Orthorhombic Rb2K2Sr3CaBi4 from first principles

This crystal was built from RbKCa2Sb2 (P4mm) by replacing 75% of the Ca by Sr in an ordered pattern, then replacing Sb by Bi.

Method
The geometry is from r2SCAN (our DFT code, 500 eV cutoff) under symmetry constraints. Values from PBEsol (our DFT code) and the machine-learned potential MACE-MPA-0+D3(BJ) follow a separate relaxation.

Computing times, on virtual CPUs of a shared AMD EPYC server
Method | k-points | One run
r2SCAN (our DFT code) | 4×4×4 | 2.8 min on 1 CPU
PBEsol (our DFT code) | 4×4×4 | 1.7 min on 1 CPU
r2SCAN+D3(BJ) (our DFT code) | 4×4×4 | 90 s on 2 CPUs
HSE06 (VASP) | 2×2×2 | not given
DD-r2SCANH (VASP) | 2×2×2 | not given
MACE-MPA-0+D3(BJ) | n/a | under 1 s on 1 CPU
One run is the wall time to compute the 12-atom cell from scratch, at fixed geometry with those k-points, plus any analysis of its bands, orbitals and charges, which differs between methods. One run of DD-r2SCANH (VASP) leaves out the run for its permittivity.

Spin-orbit coupling is left out of the properties listed below, though the crystal holds Bi.

Structure
The crystal is orthorhombic (Fmm2). Its primitive cell in extended XYZ format, in Å:
12
Lattice="-5.6644 5.6658 0 -5.6644 -5.6658 0 5.6644 0 8.5988" pbc="T T T"
K -2.557 -2.833 2.245
K -3.108 2.833 2.245
Sr 2.832 0 5.46
Sr -2.832 0 5.46
Sr 0 2.833 5.421
Ca 0 -2.833 5.489
Rb -5.664 -5.503 0.043
Rb -5.664 -0.163 0.043
Bi 0 -0.107 3.701
Bi -5.664 0.107 3.701
Bi -2.78 -2.833 7.243
Bi -2.885 2.833 7.243

Stability
At 0 K, r2SCAN finds no imaginary vibration at the zone centre.

Properties
Property | r2SCAN | PBEsol | MACE-MPA-0+D3(BJ)
Band gap (eV) | 1.16 | 0.71 | n/a
Formation energy (eV/atom) | −0.861 | −0.687 | −0.667
Volume per atom (Å³) | 45.99 | 44.44 | 41.89
Bulk modulus (GPa) | n/a | 15 | 18
Harmonic-mean electron mass (m_e) | 0.187 | 0.152 | n/a
Shear modulus (GPa) | n/a | 7 | 8

In r2SCAN the valence edge is mainly Bi p. The hybrid DD-r2SCANH in the program VASP disagrees on the band gap, giving 1.76 eV. M11-L in the program VASP has no result, as it failed a test of convergence.